Relaxed structures from a DFT study of W on Ga's site in Ga2O3 (R-3c)

They can include metastable forms and reference structures, such as a clean host or a free molecule. Learned potentials proposed many of the starting structures, and made any amorphous part.

A periodic cell (Ga31O48W, charge +3), relaxed in DD-RSH-CAM:
80
Lattice="-4.9855 -8.6352 0 -9.971 0 0 -4.9855 -2.8784 -8.9624" pbc="T T T"
Ga -14.954 -8.636 -8.668
Ga -10.034 -8.573 -8.735
Ga -7.499 -4.406 -8.736
Ga -12.373 -4.295 -8.736
O -13.938 -10.087 -7.851
O -16.718 -8.787 -7.851
O -9.232 -7.076 -7.856
O -14.206 -7.028 -7.851
O -11.48 -5.737 -7.858
O -9.193 -4.457 -7.856
O -9.146 -10.133 -7.801
O -11.731 -8.791 -7.836
O -6.458 -5.767 -7.838
O -14.166 -4.281 -7.801
O -6.591 -2.853 -7.802
O -11.717 -2.711 -7.837
Ga -12.448 -7.164 -7.025
Ga -7.512 -7.201 -7.025
Ga -9.947 -2.907 -7.025
W -4.982 -2.88 -6.957
Ga -17.312 -10.033 -6.385
Ga -12.564 -9.981 -6.385
Ga -14.985 -5.896 -6.385
Ga -9.969 -5.758 -6.425
O -15.643 -10.21 -5.588
O -10.751 -10.241 -5.616
O -13.25 -8.451 -5.589
O -8.25 -8.545 -5.631
O -15.97 -7.254 -5.587
O -10.959 -7.198 -5.614
O -13.24 -5.858 -5.629
O -8.226 -5.898 -5.615
O -10.722 -4.182 -5.614
O -5.698 -4.196 -5.621
O -8.417 -2.877 -5.631
O -13.458 -2.84 -5.618
Ga -9.96 -8.606 -4.762
Ga -12.44 -4.342 -4.761
Ga -7.507 -4.327 -4.762
Ga -14.954 -8.637 -4.712
Ga -12.461 -7.199 -4.184
Ga -7.473 -7.196 -4.183
Ga -9.971 -2.878 -4.183
Ga -4.984 -2.878 -3.988
O -11.466 -8.643 -3.385
O -9.199 -7.331 -3.365
O -11.718 -5.635 -3.364
O -6.722 -5.611 -3.385
O -8.989 -4.305 -3.365
O -4.002 -4.335 -3.361
O -11.716 -3.017 -3.383
O -6.735 -3.002 -3.359
O -4.212 -1.301 -3.358
O -6.495 -8.637 -3.347
O -14.198 -7.324 -3.346
O -9.213 -1.308 -3.346
Ga -9.969 -5.758 -2.56
Ga -5.004 -5.777 -2.551
Ga -7.483 -1.412 -2.551
Ga -2.462 -1.449 -2.551
Ga -9.936 -8.637 -1.951
Ga -12.479 -4.348 -1.95
Ga -7.492 -4.291 -1.951
Ga -14.954 -8.636 -1.93
O -8.198 -8.775 -1.092
O -13.206 -8.742 -1.101
O -10.677 -7.074 -1.132
O -5.769 -7.074 -1.101
O -13.466 -5.785 -1.091
O -8.478 -5.715 -1.132
O -10.752 -4.492 -1.133
O -5.751 -4.438 -1.144
O -3.253 -2.77 -1.144
O -8.244 -2.719 -1.093
O -10.932 -1.463 -1.099
O -5.947 -1.438 -1.144
Ga -12.386 -7.181 -0.367
Ga -7.529 -7.141 -0.367
Ga -9.993 -2.955 -0.368
Ga -4.983 -2.881 -0.293

A periodic cell (Ga31O48W, charge +2, net moment 1 μB), relaxed in DD-RSH-CAM:
80
Lattice="-4.9855 -8.6352 0 -9.971 0 0 -4.9855 -2.8784 -8.9624" pbc="T T T"
Ga -14.959 -8.642 -8.672
Ga -9.99 -8.608 -8.696
Ga -7.505 -4.404 -8.743
Ga -12.415 -4.307 -8.706
O -9.019 -10.092 -7.859
O -14.194 -7.06 -7.851
O -9.22 -7.068 -7.851
O -6.472 -5.767 -7.852
O -11.472 -5.749 -7.853
O -9.193 -4.452 -7.853
O -13.933 -10.087 -7.847
O -16.697 -8.767 -7.845
O -11.718 -8.795 -7.83
O -14.148 -4.406 -7.811
O -6.604 -2.832 -7.84
O -11.702 -2.73 -7.835
Ga -12.441 -7.174 -7.022
Ga -7.493 -7.194 -7.02
Ga -9.952 -2.898 -7.025
W -5.017 -2.895 -6.954
Ga -17.36 -10.034 -6.426
Ga -12.547 -9.981 -6.375
Ga -14.95 -5.864 -6.42
Ga -9.966 -5.756 -6.429
O -15.672 -10.207 -5.599
O -10.75 -10.196 -5.594
O -13.248 -8.456 -5.584
O -8.238 -8.526 -5.613
O -15.954 -7.227 -5.594
O -10.954 -7.192 -5.609
O -13.217 -5.875 -5.611
O -8.227 -5.891 -5.61
O -10.722 -4.182 -5.611
O -5.707 -4.228 -5.616
O -13.471 -2.851 -5.622
O -8.418 -2.875 -5.629
Ga -9.96 -8.6 -4.763
Ga -12.447 -4.335 -4.763
Ga -7.498 -4.327 -4.76
Ga -14.965 -8.633 -4.731
Ga -12.467 -7.193 -4.178
Ga -7.475 -7.192 -4.187
Ga -9.975 -2.877 -4.189
Ga -4.991 -2.867 -4.026
O -11.475 -8.635 -3.371
O -6.498 -8.633 -3.353
O -9.205 -7.325 -3.359
O -11.715 -5.626 -3.361
O -6.723 -5.614 -3.373
O -8.991 -4.308 -3.371
O -4.007 -4.323 -3.368
O -11.72 -3.011 -3.385
O -6.734 -3.002 -3.359
O -9.217 -1.309 -3.36
O -4.218 -1.297 -3.355
O -14.203 -7.322 -3.347
Ga -2.473 -1.442 -2.555
Ga -9.973 -5.754 -2.549
Ga -4.997 -5.768 -2.538
Ga -7.489 -1.417 -2.538
Ga -14.958 -8.636 -1.937
Ga -9.96 -8.632 -1.94
Ga -12.469 -4.339 -1.95
Ga -7.487 -4.302 -1.949
O -13.216 -8.763 -1.116
O -8.211 -8.771 -1.099
O -10.71 -7.071 -1.118
O -5.764 -7.077 -1.105
O -13.459 -5.767 -1.115
O -8.477 -5.73 -1.132
O -10.738 -4.47 -1.133
O -5.75 -4.452 -1.129
O -3.263 -2.766 -1.147
O -8.239 -2.74 -1.111
O -10.943 -1.461 -1.115
O -5.957 -1.442 -1.132
Ga -7.517 -7.149 -0.353
Ga -12.443 -7.192 -0.324
Ga -9.975 -2.926 -0.336
Ga -4.995 -2.889 -0.293

A periodic cell (Ga31O48W, charge +1, net moment 2 μB), relaxed in DD-RSH-CAM:
80
Lattice="-4.9855 -8.6352 0 -9.971 0 0 -4.9855 -2.8784 -8.9624" pbc="T T T"
Ga -14.953 -8.637 -8.672
Ga -9.98 -8.608 -8.693
Ga -7.495 -4.356 -8.697
Ga -12.423 -4.318 -8.699
O -8.977 -10.041 -7.887
O -11.473 -5.759 -7.85
O -14.157 -4.46 -7.876
O -6.734 -2.78 -7.87
O -13.971 -10.077 -7.842
O -16.684 -8.755 -7.843
O -11.708 -8.777 -7.834
O -14.193 -7.07 -7.843
O -9.214 -7.06 -7.848
O -6.481 -5.759 -7.84
O -9.213 -4.451 -7.847
O -11.707 -2.738 -7.84
Ga -12.449 -7.187 -7.02
Ga -7.487 -7.191 -7.019
Ga -9.966 -2.892 -7.02
W -4.99 -2.886 -6.952
Ga -17.386 -10.038 -6.436
Ga -12.524 -10.03 -6.419
Ga -14.956 -5.83 -6.428
Ga -9.969 -5.758 -6.431
O -15.69 -10.207 -5.598
O -10.753 -10.195 -5.583
O -13.233 -8.485 -5.593
O -8.239 -8.518 -5.61
O -15.947 -7.218 -5.595
O -10.954 -7.194 -5.604
O -13.222 -5.879 -5.61
O -8.232 -5.893 -5.605
O -10.726 -4.188 -5.606
O -5.735 -4.226 -5.585
O -13.435 -2.86 -5.598
O -8.445 -2.879 -5.612
Ga -14.958 -8.637 -4.752
Ga -9.965 -8.612 -4.765
Ga -12.449 -4.333 -4.765
Ga -7.499 -4.327 -4.763
Ga -12.462 -7.197 -4.186
Ga -7.475 -7.195 -4.187
Ga -9.973 -2.879 -4.188
Ga -4.99 -2.878 -4.053
O -11.477 -8.637 -3.365
O -6.496 -8.635 -3.36
O -14.198 -7.324 -3.36
O -9.21 -7.325 -3.364
O -11.708 -5.627 -3.365
O -6.722 -5.623 -3.363
O -8.991 -4.317 -3.367
O -4.003 -4.322 -3.36
O -11.711 -3.008 -3.368
O -6.73 -3.007 -3.356
O -9.216 -1.31 -3.363
O -4.222 -1.306 -3.356
Ga -9.97 -5.758 -2.54
Ga -4.987 -5.769 -2.535
Ga -7.487 -1.43 -2.537
Ga -2.477 -1.437 -2.537
Ga -14.955 -8.637 -1.947
Ga -9.967 -8.632 -1.943
Ga -12.457 -4.323 -1.946
Ga -7.482 -4.321 -1.944
O -13.214 -8.764 -1.125
O -8.231 -8.77 -1.123
O -10.721 -7.067 -1.123
O -5.747 -7.073 -1.118
O -13.444 -5.754 -1.131
O -8.462 -5.755 -1.123
O -10.723 -4.455 -1.126
O -5.74 -4.449 -1.126
O -8.229 -2.753 -1.13
O -3.251 -2.756 -1.127
O -10.945 -1.447 -1.121
O -5.958 -1.444 -1.128
Ga -12.454 -7.187 -0.316
Ga -7.491 -7.191 -0.314
Ga -9.962 -2.896 -0.315
Ga -4.984 -2.883 -0.289

A periodic cell (Ga31O48W, net moment 3 μB), relaxed in DD-RSH-CAM:
80
Lattice="-4.9855 -8.6352 0 -9.971 0 0 -4.9855 -2.8784 -8.9624" pbc="T T T"
Ga -14.956 -8.635 -8.66
Ga -9.977 -8.611 -8.675
Ga -12.44 -4.323 -8.675
Ga -7.494 -4.333 -8.675
O -8.924 -9.979 -7.876
O -14.15 -4.55 -7.874
O -6.837 -2.737 -7.875
O -14.003 -10.066 -7.827
O -11.706 -8.761 -7.831
O -16.671 -8.741 -7.826
O -14.193 -7.093 -7.827
O -9.212 -7.052 -7.837
O -11.473 -5.764 -7.839
O -6.497 -5.757 -7.832
O -9.224 -4.448 -7.837
O -11.707 -2.746 -7.831
Ga -12.455 -7.194 -7.007
Ga -7.482 -7.188 -7.007
Ga -9.974 -2.885 -7.007
W -4.984 -2.879 -6.947
Ga -12.511 -10.055 -6.429
Ga -17.408 -10.042 -6.429
Ga -14.948 -5.808 -6.428
Ga -9.97 -5.757 -6.425
O -15.698 -10.202 -5.584
O -10.778 -10.164 -5.552
O -13.23 -8.497 -5.583
O -8.237 -8.505 -5.589
O -15.941 -7.209 -5.582
O -10.952 -7.19 -5.591
O -13.215 -5.888 -5.589
O -8.237 -5.892 -5.592
O -5.751 -4.253 -5.553
O -10.722 -4.192 -5.593
O -13.383 -2.855 -5.552
O -8.46 -2.882 -5.588
Ga -9.971 -8.615 -4.755
Ga -12.445 -4.327 -4.755
Ga -7.495 -4.329 -4.754
Ga -14.956 -8.635 -4.746
Ga -12.466 -7.194 -4.178
Ga -7.477 -7.198 -4.178
Ga -9.968 -2.875 -4.179
Ga -4.985 -2.877 -4.117
O -9.217 -7.32 -3.357
O -11.703 -5.623 -3.357
O -8.991 -4.322 -3.358
O -4 -4.315 -3.352
O -6.721 -3.01 -3.351
O -4.232 -1.306 -3.351
O -11.488 -8.628 -3.34
O -6.497 -8.634 -3.348
O -14.198 -7.323 -3.347
O -6.724 -5.633 -3.339
O -11.697 -3.003 -3.338
O -9.216 -1.307 -3.347
Ga -9.97 -5.756 -2.523
Ga -4.979 -5.76 -2.525
Ga -7.484 -1.442 -2.525
Ga -2.492 -1.432 -2.526
Ga -14.956 -8.635 -1.922
Ga -9.982 -8.63 -1.939
Ga -12.453 -4.31 -1.939
Ga -7.476 -4.33 -1.939
O -13.219 -8.768 -1.106
O -8.252 -8.767 -1.138
O -10.734 -7.063 -1.114
O -5.741 -7.068 -1.106
O -8.46 -5.765 -1.113
O -13.436 -5.74 -1.137
O -10.718 -4.446 -1.114
O -5.737 -4.447 -1.115
O -8.225 -2.765 -1.138
O -3.253 -2.749 -1.115
O -10.953 -1.438 -1.105
O -5.965 -1.444 -1.114
Ga -12.468 -7.181 -0.292
Ga -7.489 -7.208 -0.293
Ga -9.954 -2.882 -0.292
Ga -4.985 -2.879 -0.282

A periodic cell (Ga31O48W, charge -1, net moment 2 μB), relaxed in DD-RSH-CAM:
80
Lattice="-4.9855 -8.6352 0 -9.971 0 0 -4.9855 -2.8784 -8.9624" pbc="T T T"
Ga -14.956 -8.635 -8.688
Ga -9.972 -8.656 -8.629
Ga -12.481 -4.303 -8.627
Ga -7.456 -4.306 -8.627
O -11.753 -8.694 -7.927
O -6.531 -5.83 -7.926
O -11.624 -2.738 -7.93
O -14 -10.061 -7.836
O -8.94 -10.027 -7.8
O -16.668 -8.746 -7.835
O -14.198 -7.093 -7.836
O -9.231 -7.066 -7.839
O -11.475 -5.74 -7.84
O -14.185 -4.511 -7.802
O -9.202 -4.458 -7.839
O -6.787 -2.727 -7.792
Ga -12.45 -7.174 -7.008
Ga -7.501 -7.194 -7.008
Ga -9.959 -2.9 -7.008
W -4.982 -2.876 -6.616
Ga -17.355 -10.019 -6.452
Ga -12.56 -10.021 -6.45
Ga -14.955 -5.866 -6.452
Ga -9.97 -5.758 -6.431
O -13.075 -2.932 -5.756
O -10.872 -9.866 -5.742
O -5.961 -4.48 -5.741
O -15.654 -10.191 -5.591
O -13.263 -8.464 -5.59
O -8.226 -8.51 -5.582
O -15.954 -7.254 -5.589
O -10.973 -7.143 -5.588
O -13.225 -5.897 -5.584
O -8.268 -5.934 -5.59
O -10.67 -4.199 -5.59
O -8.463 -2.87 -5.58
Ga -9.978 -8.583 -4.765
Ga -7.52 -4.35 -4.765
Ga -12.414 -4.338 -4.766
Ga -14.957 -8.635 -4.731
Ga -12.478 -7.192 -4.184
Ga -7.474 -7.21 -4.184
Ga -9.96 -2.867 -4.185
Ga -4.986 -2.877 -4.085
O -9.22 -7.317 -3.361
O -11.7 -5.622 -3.362
O -8.991 -4.325 -3.362
O -11.503 -8.615 -3.327
O -6.496 -8.639 -3.332
O -14.204 -7.321 -3.331
O -6.728 -5.652 -3.327
O -3.975 -4.338 -3.337
O -11.68 -2.996 -3.329
O -6.753 -3.02 -3.336
O -9.212 -1.304 -3.331
O -4.226 -1.271 -3.335
Ga -9.971 -5.756 -2.531
Ga -4.984 -5.756 -2.507
Ga -7.478 -1.439 -2.506
Ga -2.493 -1.438 -2.506
Ga -14.956 -8.635 -1.909
Ga -9.975 -8.632 -1.932
Ga -12.459 -4.316 -1.934
Ga -7.478 -4.324 -1.933
O -13.229 -8.773 -1.092
O -8.238 -8.755 -1.103
O -10.733 -7.056 -1.13
O -5.732 -7.073 -1.09
O -13.432 -5.758 -1.103
O -8.466 -5.768 -1.128
O -10.714 -4.449 -1.13
O -5.731 -4.442 -1.132
O -8.241 -2.761 -1.105
O -3.26 -2.747 -1.133
O -5.965 -1.45 -1.13
O -10.953 -1.428 -1.09
Ga -12.468 -7.201 -0.274
Ga -7.471 -7.197 -0.271
Ga -9.971 -2.873 -0.274
Ga -4.984 -2.878 -0.291

A periodic cell (Ga31O48W, charge -1, net moment 4 μB), relaxed in DD-RSH-CAM:
80
Lattice="-4.9855 -8.6352 0 -9.971 0 0 -4.9855 -2.8784 -8.9624" pbc="T T T"
Ga -14.955 -8.636 -8.674
Ga -9.973 -8.614 -8.686
Ga -12.441 -4.326 -8.686
Ga -7.492 -4.332 -8.686
O -8.925 -9.98 -7.887
O -11.473 -5.767 -7.852
O -14.146 -4.552 -7.883
O -6.834 -2.74 -7.884
O -14.002 -10.068 -7.842
O -11.703 -8.761 -7.843
O -16.668 -8.743 -7.839
O -14.193 -7.096 -7.84
O -9.211 -7.054 -7.849
O -6.498 -5.759 -7.846
O -9.221 -4.449 -7.848
O -11.705 -2.749 -7.844
Ga -12.455 -7.195 -7.02
Ga -7.481 -7.192 -7.02
Ga -9.971 -2.886 -7.02
W -4.983 -2.881 -6.957
Ga -12.509 -10.058 -6.44
Ga -17.406 -10.043 -6.441
Ga -14.946 -5.811 -6.44
Ga -9.969 -5.758 -6.438
O -15.696 -10.204 -5.597
O -10.777 -10.166 -5.56
O -13.228 -8.5 -5.596
O -8.236 -8.506 -5.602
O -15.937 -7.21 -5.593
O -10.949 -7.19 -5.602
O -13.212 -5.889 -5.601
O -8.236 -5.893 -5.606
O -5.749 -4.257 -5.561
O -10.721 -4.194 -5.607
O -13.38 -2.854 -5.561
O -8.457 -2.884 -5.598
Ga -14.954 -8.637 -4.758
Ga -9.97 -8.615 -4.765
Ga -12.443 -4.329 -4.767
Ga -7.493 -4.331 -4.765
Ga -12.465 -7.196 -4.19
Ga -7.475 -7.2 -4.19
Ga -9.967 -2.877 -4.19
Ga -4.984 -2.879 -4.121
O -11.488 -8.629 -3.353
O -6.496 -8.636 -3.361
O -14.196 -7.325 -3.358
O -9.214 -7.321 -3.366
O -11.702 -5.625 -3.366
O -6.725 -5.636 -3.351
O -8.991 -4.324 -3.369
O -3.998 -4.32 -3.363
O -11.695 -3.005 -3.352
O -6.724 -3.012 -3.359
O -9.215 -1.309 -3.358
O -4.229 -1.304 -3.359
Ga -9.969 -5.758 -2.535
Ga -4.979 -5.762 -2.538
Ga -7.482 -1.441 -2.537
Ga -2.488 -1.434 -2.538
Ga -14.955 -8.637 -1.931
Ga -9.979 -8.632 -1.948
Ga -12.452 -4.313 -1.949
Ga -7.475 -4.331 -1.948
O -13.215 -8.768 -1.117
O -8.248 -8.768 -1.147
O -10.733 -7.065 -1.125
O -5.741 -7.069 -1.117
O -8.456 -5.767 -1.122
O -13.433 -5.742 -1.146
O -10.716 -4.447 -1.125
O -5.735 -4.449 -1.127
O -8.224 -2.767 -1.148
O -3.251 -2.751 -1.127
O -10.949 -1.442 -1.115
O -5.963 -1.444 -1.124
Ga -12.466 -7.182 -0.302
Ga -7.488 -7.21 -0.301
Ga -9.952 -2.885 -0.301
Ga -4.983 -2.88 -0.295

A periodic cell (Ga31O48W, charge +2, atomic moments summing to 1 μB), relaxed in r2SCAN:
80
Lattice="-4.9855 -8.6352 0 -9.971 0 0 -4.9855 -2.8784 -8.9624" pbc="T T T"
Ga -14.948 -8.631 -8.665
Ga -10.003 -8.604 -8.704
Ga -12.378 -4.297 -8.741
Ga -7.492 -4.348 -8.695
O -9.23 -7.061 -7.852
O -11.486 -5.736 -7.855
O -9.211 -4.449 -7.852
O -14.179 -4.309 -7.858
O -6.697 -2.764 -7.861
O -13.969 -10.075 -7.844
O -9.042 -10.05 -7.815
O -16.699 -8.754 -7.85
O -11.722 -8.769 -7.834
O -14.21 -7.019 -7.848
O -6.462 -5.746 -7.83
O -11.714 -2.722 -7.848
Ga -12.456 -7.169 -7.028
Ga -7.509 -7.184 -7.024
Ga -9.964 -2.892 -7.022
W -4.956 -2.899 -6.957
Ga -17.363 -10.018 -6.418
Ga -12.536 -10.018 -6.424
Ga -14.995 -5.869 -6.374
Ga -9.976 -5.752 -6.428
O -15.673 -10.206 -5.597
O -10.743 -10.238 -5.613
O -13.242 -8.467 -5.601
O -8.254 -8.512 -5.614
O -15.973 -7.247 -5.585
O -10.964 -7.194 -5.611
O -8.237 -5.892 -5.609
O -13.24 -5.849 -5.632
O -10.728 -4.18 -5.61
O -5.737 -4.218 -5.581
O -8.438 -2.875 -5.615
O -13.424 -2.828 -5.603
Ga -9.97 -8.613 -4.766
Ga -12.445 -4.327 -4.759
Ga -7.512 -4.328 -4.762
Ga -14.955 -8.644 -4.736
Ga -12.464 -7.196 -4.187
Ga -7.481 -7.201 -4.175
Ga -9.973 -2.877 -4.185
Ga -4.992 -2.892 -4.031
O -11.474 -8.641 -3.384
O -14.199 -7.324 -3.362
O -9.212 -7.329 -3.361
O -11.714 -5.63 -3.369
O -6.73 -5.62 -3.367
O -8.994 -4.309 -3.357
O -4.001 -4.336 -3.359
O -11.712 -3.014 -3.369
O -6.742 -3.004 -3.359
O -9.217 -1.308 -3.353
O -4.22 -1.306 -3.371
O -6.497 -8.639 -3.349
Ga -7.485 -1.419 -2.555
Ga -9.971 -5.76 -2.547
Ga -5.002 -5.778 -2.539
Ga -2.476 -1.445 -2.539
Ga -14.955 -8.635 -1.937
Ga -9.951 -8.63 -1.95
Ga -12.472 -4.336 -1.947
Ga -7.489 -4.307 -1.94
O -5.946 -1.445 -1.15
O -8.219 -8.775 -1.117
O -13.205 -8.744 -1.117
O -10.702 -7.068 -1.129
O -5.749 -7.068 -1.116
O -13.453 -5.767 -1.112
O -8.467 -5.737 -1.115
O -10.741 -4.479 -1.13
O -5.745 -4.441 -1.135
O -3.241 -2.759 -1.129
O -8.241 -2.725 -1.103
O -10.934 -1.451 -1.104
Ga -9.991 -2.931 -0.354
Ga -12.421 -7.174 -0.33
Ga -7.496 -7.181 -0.323
Ga -4.974 -2.884 -0.298
